Relaxed structures: NbP

In NbP, every P atom was replaced by N or As. Each began in the structure of NbP, and the atoms and the lattice relaxed within its symmetry.

NbP (I41md), relaxed in r2SCAN+rVV10 (VASP):
{"group": "I4_1md", "cell": {"a": 3.333, "c": 11.423}, "sites": [["Nb", "4a", 0, 0, 0.5001], ["P", "4a", 0, 0, 0.9172]]}

NbP (I41md), relaxed in rev-vdW-DF2 (CP2K):
{"group": "I4_1md", "cell": {"a": 3.353, "c": 11.456}, "sites": [["Nb", "4a", 0, 0, 0.5], ["P", "4a", 0, 0, 0.9174]]}

NbN (I41md), relaxed in r2SCAN+rVV10 (VASP):
{"group": "I4_1md", "cell": {"a": 2.9, "c": 10.287}, "sites": [["N", "4a", 0, 0, 0.9178], ["Nb", "4a", 0, 0, 0.4995]]}

NbAs (I41md), relaxed in r2SCAN+rVV10 (VASP):
{"group": "I4_1md", "cell": {"a": 3.452, "c": 11.737}, "sites": [["As", "4a", 0, 0, 0.9176], ["Nb", "4a", 0, 0, 0.4998]]}

NbAs (I41md), held on the lattice of NbP, relaxed in r2SCAN+rVV10 (VASP):
{"group": "I4_1md", "cell": {"a": 3.332, "c": 11.423}, "sites": [["As", "4a", 0, 0, 0.9175], ["Nb", "4a", 0, 0, 0.4999]]}

NbAs (I41md), held on the lattice of NbP, relaxed in rev-vdW-DF2 (CP2K):
{"group": "I4_1md", "cell": {"a": 3.353, "c": 11.456}, "sites": [["As", "4a", 0, 0, 0.9177], ["Nb", "4a", 0, 0, 0.4997]]}
